Relaxed structures: PbSi2Ge3

Films of PbSi2Ge3 with (100) faces were cut to different thicknesses. Each has the bulk's composition, and bare surfaces. Indices refer to the conventional cell of the ordered crystal (I-4m2). On the cubic axes of the simpler crystal in which Si and Pb aren't told apart, (100) is of the type {110}. The in-plane lattice was held at the bulk's, and all atoms relaxed.

PbSi2Ge3 (I-4m2), relaxed in PBE (GPAW):
{"group": "I-4m2", "cell": {"a": 4.124, "c": 17.844}, "sites": [["Ge", "2c", 0, 0.5, 0.25], ["Ge", "4f", 0, 0.5, 0.5977], ["Pb", "2b", 0, 0, 0.5], ["Si", "4e", 0, 0, 0.1731]]}

The (100) surface of PbSi2Ge3 (I-4m2), 4.1 Å film, relaxed in PBE (GPAW):
12
Lattice="4.1247 0 0 0 17.8421 0 0 0 15.0591" pbc="T T F"
Pb 2.062 0.969 5.785
Ge 0 9.697 6.31
Si 2.062 11.022 7.25
Si 2.062 5.744 7.346
Ge 0 17.082 7.313
Ge 2.062 13.472 7.368
Ge 0 4.551 7.691
Ge 2.062 8.161 7.746
Si 0 14.666 7.713
Si 0 2.101 7.809
Ge 2.062 0.775 8.75
Pb 0 9.89 9.274

The (100) surface of PbSi2Ge3 (I-4m2), 6.2 Å film, relaxed in PBE (GPAW):
18
Lattice="4.1247 0 0 0 17.8421 0 0 0 17.1182" pbc="T T F"
Si 2.062 5.97 6.232
Si 2.062 12.722 6.349
Ge 0 14.474 6.282
Pb 2.062 17.119 6.854
Ge 0 4.773 6.979
Ge 0 11.517 7.17
Ge 2.062 1.594 8.559
Si 0 2.921 8.559
Ge 2.062 6.728 8.559
Pb 0 8.934 8.559
Ge 2.062 13.875 8.559
Si 0 15.678 8.559
Ge 0 11.517 9.948
Ge 0 4.773 10.139
Pb 2.062 17.119 10.264
Si 2.062 12.722 10.769
Ge 0 14.474 10.836
Si 2.062 5.97 10.886

The (100) surface of PbSi2Ge3 (I-4m2), 8.2 Å film, relaxed in PBE (GPAW):
24
Lattice="4.1247 0 0 0 17.8421 0 0 0 19.1773" pbc="T T F"
Si 2.062 6.371 6.279
Ge 0 11.365 6.384
Ge 0 5.111 6.727
Ge 0 14.304 6.688
Si 2.062 12.658 7.279
Pb 2.062 16.546 7.334
Si 0 2.853 7.587
Ge 2.062 1.509 7.736
Ge 2.062 7.642 8.394
Pb 0 9.586 8.7
Si 0 14.662 9.219
Ge 0 4.444 9.5
Ge 2.062 13.365 9.677
Si 2.062 5.741 9.959
Pb 2.062 0.664 10.478
Ge 0 16.563 10.783
Ge 0 10.43 11.441
Si 2.062 11.774 11.59
Pb 0 7.625 11.843
Si 0 3.737 11.898
Ge 2.062 5.383 12.489
Ge 2.062 14.032 12.45
Ge 2.062 2.444 12.794
Si 0 15.292 12.898
